Relaxed structures: B

Biaxial strain was applied to pure B in the (0001) plane. Positive strain is tensile. The atoms and the rest of the lattice relaxed, so that the only stress is the imposed one.

B (R-3m), relaxed in r2SCAN+D4 (our DFT code):
{"group": "R-3m", "cell": {"a": 4.884, "c": 12.484}, "sites": [["B", "18h", 0.0597, 0.5298, 0.809], ["B", "18h", 0.0962, 0.5481, 0.0581]]}

B (R-3m), relaxed in OFR2 (VASP):
{"group": "R-3m", "cell": {"a": 4.912, "c": 12.566}, "sites": [["B", "18h", 0.0602, 0.5301, 0.809], ["B", "18h", 0.0955, 0.5478, 0.058]]}

B (R-3m), -2.4% biaxial strain in the (0001) plane, relaxed in r2SCAN (our DFT code):
{"group": "R-3m", "cell": {"a": 4.781, "c": 12.555}, "sites": [["B", "18h", 0.0627, 0.5313, 0.8091], ["B", "18h", 0.0937, 0.5468, 0.0584]]}

B (R-3m), -2.4% biaxial strain in the (0001) plane, relaxed in PBEsol (our DFT code):
{"group": "R-3m", "cell": {"a": 4.759, "c": 12.548}, "sites": [["B", "18h", 0.0643, 0.5321, 0.809], ["B", "18h", 0.0926, 0.5463, 0.0587]]}

B (R-3m), -2.4% biaxial strain in the (0001) plane, relaxed in LDA (VASP):
{"group": "R-3m", "cell": {"a": 4.732, "c": 12.465}, "sites": [["B", "18h", 0.0642, 0.5321, 0.809], ["B", "18h", 0.0929, 0.5464, 0.0588]]}

B (R-3m), -2.4% biaxial strain in the (0001) plane, relaxed in r2SCAN+D4 (our DFT code):
{"group": "R-3m", "cell": {"a": 4.767, "c": 12.524}, "sites": [["B", "18h", 0.0631, 0.5315, 0.809], ["B", "18h", 0.0935, 0.5467, 0.0584]]}

B (R-3m), -2.4% biaxial strain in the (0001) plane, relaxed in OFR2 (VASP):
{"group": "R-3m", "cell": {"a": 4.794, "c": 12.612}, "sites": [["B", "18h", 0.0635, 0.5317, 0.809], ["B", "18h", 0.0928, 0.5464, 0.0584]]}

B (R-3m), -1.2% biaxial strain in the (0001) plane, relaxed in r2SCAN (our DFT code):
{"group": "R-3m", "cell": {"a": 4.84, "c": 12.534}, "sites": [["B", "18h", 0.061, 0.5305, 0.8091], ["B", "18h", 0.095, 0.5475, 0.0582]]}

B (R-3m), -1.2% biaxial strain in the (0001) plane, relaxed in PBEsol (our DFT code):
{"group": "R-3m", "cell": {"a": 4.818, "c": 12.523}, "sites": [["B", "18h", 0.0629, 0.5314, 0.809], ["B", "18h", 0.094, 0.547, 0.0585]]}

B (R-3m), -1.2% biaxial strain in the (0001) plane, relaxed in LDA (VASP):
{"group": "R-3m", "cell": {"a": 4.791, "c": 12.439}, "sites": [["B", "18h", 0.0628, 0.5314, 0.809], ["B", "18h", 0.0944, 0.5472, 0.0586]]}

B (R-3m), -1.2% biaxial strain in the (0001) plane, relaxed in r2SCAN+D4 (our DFT code):
{"group": "R-3m", "cell": {"a": 4.826, "c": 12.503}, "sites": [["B", "18h", 0.0615, 0.5307, 0.809], ["B", "18h", 0.0948, 0.5474, 0.0583]]}

B (R-3m), -1.2% biaxial strain in the (0001) plane, relaxed in OFR2 (VASP):
{"group": "R-3m", "cell": {"a": 4.853, "c": 12.588}, "sites": [["B", "18h", 0.0619, 0.531, 0.809], ["B", "18h", 0.0942, 0.5471, 0.0582]]}

B (R-3m), +1.2% biaxial strain in the (0001) plane, relaxed in r2SCAN (our DFT code):
{"group": "R-3m", "cell": {"a": 4.958, "c": 12.495}, "sites": [["B", "18h", 0.057, 0.5285, 0.8091], ["B", "18h", 0.0977, 0.5488, 0.0578]]}

B (R-3m), +1.2% biaxial strain in the (0001) plane, relaxed in PBEsol (our DFT code):
{"group": "R-3m", "cell": {"a": 4.935, "c": 12.477}, "sites": [["B", "18h", 0.0593, 0.5296, 0.809], ["B", "18h", 0.0969, 0.5484, 0.0582]]}

B (R-3m), +1.2% biaxial strain in the (0001) plane, relaxed in LDA (VASP):
{"group": "R-3m", "cell": {"a": 4.907, "c": 12.392}, "sites": [["B", "18h", 0.0591, 0.5296, 0.809], ["B", "18h", 0.0972, 0.5486, 0.0582]]}

B (R-3m), +1.2% biaxial strain in the (0001) plane, relaxed in r2SCAN+D4 (our DFT code):
{"group": "R-3m", "cell": {"a": 4.943, "c": 12.465}, "sites": [["B", "18h", 0.0576, 0.5288, 0.809], ["B", "18h", 0.0975, 0.5487, 0.0579]]}

B (R-3m), +1.2% biaxial strain in the (0001) plane, relaxed in OFR2 (VASP):
{"group": "R-3m", "cell": {"a": 4.971, "c": 12.545}, "sites": [["B", "18h", 0.0581, 0.5291, 0.8089], ["B", "18h", 0.0969, 0.5484, 0.0578]]}

B (R-3m), +2.4% biaxial strain in the (0001) plane, relaxed in r2SCAN (our DFT code):
{"group": "R-3m", "cell": {"a": 5.016, "c": 12.477}, "sites": [["B", "18h", 0.0546, 0.5273, 0.809], ["B", "18h", 0.099, 0.5495, 0.0576]]}

B (R-3m), +2.4% biaxial strain in the (0001) plane, relaxed in PBEsol (our DFT code):
{"group": "R-3m", "cell": {"a": 4.993, "c": 12.456}, "sites": [["B", "18h", 0.0571, 0.5285, 0.8089], ["B", "18h", 0.0983, 0.5491, 0.0579]]}

B (R-3m), +2.4% biaxial strain in the (0001) plane, relaxed in LDA (VASP):
{"group": "R-3m", "cell": {"a": 4.965, "c": 12.37}, "sites": [["B", "18h", 0.0569, 0.5285, 0.8089], ["B", "18h", 0.0986, 0.5493, 0.058]]}

B (R-3m), +2.4% biaxial strain in the (0001) plane, relaxed in r2SCAN+D4 (our DFT code):
{"group": "R-3m", "cell": {"a": 5.002, "c": 12.447}, "sites": [["B", "18h", 0.0552, 0.5276, 0.809], ["B", "18h", 0.0988, 0.5494, 0.0577]]}

B (R-3m), +2.4% biaxial strain in the (0001) plane, relaxed in OFR2 (VASP):
{"group": "R-3m", "cell": {"a": 5.03, "c": 12.525}, "sites": [["B", "18h", 0.0558, 0.5279, 0.8089], ["B", "18h", 0.0982, 0.5491, 0.0576]]}

B (R-3m), +2.4% biaxial strain in the (0001) plane, other dimensions held, relaxed in r2SCAN (our DFT code):
{"group": "R-3m", "cell": {"a": 5.016, "c": 12.514}, "sites": [["B", "18h", 0.0545, 0.5273, 0.8091], ["B", "18h", 0.0988, 0.5494, 0.0577]]}

B (R-3m), +2.4% biaxial strain in the (0001) plane, other dimensions held, relaxed in PBEsol (our DFT code):
{"group": "R-3m", "cell": {"a": 4.993, "c": 12.499}, "sites": [["B", "18h", 0.057, 0.5285, 0.809], ["B", "18h", 0.0981, 0.5491, 0.058]]}

B (R-3m), +2.4% biaxial strain in the (0001) plane, other dimensions held, relaxed in LDA (VASP):
{"group": "R-3m", "cell": {"a": 4.965, "c": 12.415}, "sites": [["B", "18h", 0.0569, 0.5284, 0.809], ["B", "18h", 0.0984, 0.5492, 0.058]]}

B (R-3m), +2.4% biaxial strain in the (0001) plane, other dimensions held, relaxed in r2SCAN+D4 (our DFT code):
{"group": "R-3m", "cell": {"a": 5.002, "c": 12.483}, "sites": [["B", "18h", 0.0552, 0.5276, 0.809], ["B", "18h", 0.0986, 0.5493, 0.0577]]}

B (R-3m), +2.4% biaxial strain in the (0001) plane, other dimensions held, relaxed in OFR2 (VASP):
{"group": "R-3m", "cell": {"a": 5.03, "c": 12.566}, "sites": [["B", "18h", 0.0558, 0.5279, 0.809], ["B", "18h", 0.098, 0.549, 0.0576]]}
